Magnetic moments of Cs4CuVF8 (I4/mcm)

The starting structure is that of K2CuF4 (I4/mcm), with the Cu on one of its sites replaced by V, and K replaced by Cs.

Method
VASP relaxed the atoms and the lattice in PBE+U, with PBE PAW potentials (F, V_pv, Cu, Cs_sv), a 520 eV cutoff, Gaussian smearing of 0.05 eV, U = 3.25 eV on V d and 4×4×4 k-points along the computed cell's own vectors. r2SCAN was run once at that geometry, with no U, from the same starting spins. The spins are collinear and spin–orbit coupling is left out, so no moment has an orbital part. An atom's moment is the part within a sphere round it, so the atoms' moments needn't add up to the cell's. In a test, such moments on V to Ni lay typically 0.2 to 0.4 μB from measured ordered moments. In a test, a search of spin orders like the one below ended with antiparallel spins for three in four known antiferromagnets, and with parallel ones for seven in eight ferromagnets.

Computing times, on virtual CPUs of a shared Intel Xeon server
Method | k-points | Work | Runs | Total CPU time
PBE+U (VASP) | 4×4×4 | 1 cell of 28 atoms, relaxed | 5 | 19 h
r2SCAN (VASP) | 4×4×4 | 1 cell of 28 atoms, fixed geometry | 1 | 6.3 h
A total includes any relaxation, mostly from another method's geometry, and further runs for band edges, spin states, other properties or references, whose cells and meshes can differ.

In a metal, r2SCAN tends to overstate moments. The PBE+U formation energy is against the pure elements, each relaxed by the same method but with no U on V. It includes the fitted corrections of Wang et al. (2021) that the Materials Project uses: −0.462 eV for each F and −1.700 eV for each V. In a test on known compounds, such values lay typically 0.05 eV per atom from measured enthalpies, and over 0.18 in one case of ten. It doesn't show whether the crystal is stable against other compounds.

Structure
The crystal is tetragonal (I4/mcm). Its 28-atom cell in extended XYZ format, in Å:
28
Lattice="0 -6.2205 0 -6.2205 0 0 3.1103 -3.1103 -14.712" pbc="T T T"
F -3.11 -3.11 -9.441
F -1.555 -4.665 -7.356
F 0 -3.11 -12.691
F -1.555 -1.555 -7.356
F -1.74 -1.371 0
F 0 -6.221 -5.271
F -3.11 -6.221 -12.691
F -3.11 -6.221 -2.021
F -3.11 -3.11 -5.271
F 1.555 -4.665 -7.356
F -4.481 -4.85 0
F 0 -3.11 -2.021
F -4.85 -1.74 0
F 0 -6.221 -9.441
F -1.371 -4.481 0
F 1.555 -1.555 -7.356
V 0 -6.221 -7.356
V -3.11 -3.11 -7.356
Cu 0 -3.11 0
Cu -3.11 0 0
Cs -3.11 -3.11 -2.049
Cs 0 -6.221 -12.663
Cs 0 -6.221 -2.049
Cs -3.11 -3.11 -12.663
Cs 0 -3.11 -5.102
Cs -3.11 -6.221 -9.61
Cs 0 -3.11 -9.61
Cs -3.11 -6.221 -5.102

Spin moments in μB, in the same order of atoms:
PBE+U: 0.01 0.00 0.06 0.00 0.06 0.01 0.06 0.06 0.01 0.00 0.06 0.06 0.06 0.01 0.06 0.00 2.66 2.66 0.64 0.64 0.00 0.00 0.00 0.00 0.00 0.00 0.00 0.00
r2SCAN: 0.01 0.01 0.05 0.01 0.05 0.01 0.05 0.05 0.01 0.01 0.05 0.05 0.05 0.01 0.05 0.01 2.58 2.58 0.66 0.66 0.00 0.00 0.00 0.00 0.00 0.00 0.00 0.00

Results
Net spin moment of the 28-atom cell: PBE+U gives 7.56 μB, r2SCAN gives 7.47 μB
Formation energy: PBE+U gives −2.772 eV/atom
Volume: PBE+U gives 20.33 Å³ per atom

In PBE+U the state given has parallel spins, and no gap or one of under 0.1 eV. Its spins started with sizes of 3 μB on V and 1 μB on Cu. The crystal was first relaxed from a start with parallel spins, and two other patterns of signs were then tried at that geometry. The first state is the one given. The nearest other had antiparallel spins that don't cancel, with a net moment of 4.00 μB for this cell, and lay within 1 meV per atom of Cu or V of it, above or below. So small a difference leaves the true order open. The relaxation kept the symmetry of the atoms and their starting spins. Any distortions of under 0.02 Å were then averaged out.